Relaxed structures: WMoO6

Biaxial strain was applied to WMoO6 in the (001) plane. Positive strain is tensile. The atoms and the rest of the lattice relaxed, so that the only stress is the imposed one.

WMoO6 (P4mm), -2% biaxial strain in the (001) plane, relaxed in PBEsol (VASP):
{"group": "P4mm", "cell": {"a": 5.198, "c": 4.055}, "sites": [["Mo", "1a", 0, 0, 0.0899], ["O", "1a", 0, 0, 0.5112], ["O", "1b", 0.5, 0.5, 0.4834], ["O", "4d", 0.2489, 0.2489, 0], ["W", "1b", 0.5, 0.5, 0.9156]]}

WMoO6 (P4mm), -1% biaxial strain in the (001) plane, relaxed in PBEsol (VASP):
{"group": "P4mm", "cell": {"a": 5.251, "c": 4.004}, "sites": [["Mo", "1a", 0, 0, 0.0814], ["O", "1a", 0, 0, 0.5092], ["O", "1b", 0.5, 0.5, 0.4854], ["O", "4d", 0.249, 0.249, 0.9998], ["W", "1b", 0.5, 0.5, 0.9249]]}

WMoO6 (P4mm), +1% biaxial strain in the (001) plane, relaxed in PBEsol (VASP):
{"group": "P4mm", "cell": {"a": 5.357, "c": 3.93}, "sites": [["Mo", "1a", 0, 0, 0.0657], ["O", "1a", 0, 0, 0.5038], ["O", "1b", 0.5, 0.5, 0.4903], ["O", "4d", 0.2492, 0.2492, 0.9996], ["W", "1b", 0.5, 0.5, 0.942]]}

WMoO6 (P4mm), +2% biaxial strain in the (001) plane, relaxed in PBEsol (VASP):
{"group": "P4mm", "cell": {"a": 5.41, "c": 3.902}, "sites": [["Mo", "1a", 0, 0, 0.0589], ["O", "1a", 0, 0, 0.5011], ["O", "1b", 0.5, 0.5, 0.4926], ["O", "4d", 0.2493, 0.2493, 0.9994], ["W", "1b", 0.5, 0.5, 0.9498]]}

WMoO6 (P4mm), +2% biaxial strain in the (001) plane, other dimensions held, relaxed in PBEsol (VASP):
{"group": "P4mm", "cell": {"a": 5.41, "c": 3.964}, "sites": [["Mo", "1a", 0, 0, 0.0627], ["O", "1a", 0, 0, 0.4968], ["O", "1b", 0.5, 0.5, 0.4967], ["O", "4d", 0.2494, 0.2494, 0.9998], ["W", "1b", 0.5, 0.5, 0.9444]]}
